Crystal record: ScGa3Al3N7 (Cm)

The starting structure is that of AlN (F-43m), with 3/7 of the Al replaced by Ga and 1/7 of the Al replaced by Sc in one ordered arrangement.

We optimised the atoms and lattice with plane-wave r2SCAN in VASP, keeping the symmetry. We then ran the hybrid HSE06 (VASP) on the result. For comparison we relaxed it with PBEsol (VASP).

Computing times, on virtual CPUs of a shared Intel Xeon server
Method | k-points | One run
r2SCAN (VASP) | 9×9×3 | 4 min on 12 CPUs
PBEsol (VASP) | 9×9×3 | 2.7 min on 6 CPUs
mBJ (VASP) | 9×9×3 | 6.2 min on 4 CPUs
mBEEF (VASP) | 9×9×3 | 10 min on 4 CPUs
HSE06 (VASP) | 5×5×2 | 44 min on 16 CPUs
One run is the wall time to compute the 14-atom cell from scratch, at fixed geometry with those k-points, plus any analysis of its bands, orbitals and charges, which differs between methods.

The crystal is monoclinic (Cm). Its primitive cell in fractional coordinates:
a, b, c = 5.508, 5.508, 9.556 Å; α, β, γ = 95.24°, 95.24°, 33.52°
N 0.4791 0.4791 0.1132
N 0.0363 0.0363 0.3954
N 0.6082 0.6082 0.6713
N 0.1779 0.1779 0.9428
N 0.744 0.744 0.263
N 0.3162 0.3162 0.5421
N 0.8892 0.8892 0.8238
Al 0.5714 0.5714 0.2935
Al 0.1403 0.1403 0.5702
Al 0.7119 0.7119 0.8451
Sc 0.285 0.285 0.1402
Ga 0.0048 0.0048 0.9977
Ga 0.8565 0.8565 0.4358
Ga 0.4292 0.4292 0.716

At 0 K, the machine-learned potential MACE-MPA-0 finds no imaginary vibration in a supercell of 56 atoms.

Property | Method and value
Band gap (eV) | r2SCAN gives 3.21, HSE06 gives 4.00, PBEsol gives 2.71
Formation energy (eV/atom) | r2SCAN gives −1.233, PBEsol gives −1.119
Volume per atom (Å³) | r2SCAN gives 11.39, PBEsol gives 11.36
Harmonic-mean electron mass (m_e) | r2SCAN gives 0.283, PBEsol gives 0.270
Harmonic-mean hole mass (m_e) | r2SCAN gives 1.07, PBEsol gives 1.09

In r2SCAN the gap is indirect; the valence edge is mainly N p; the conduction edge is mainly N s and Ga s.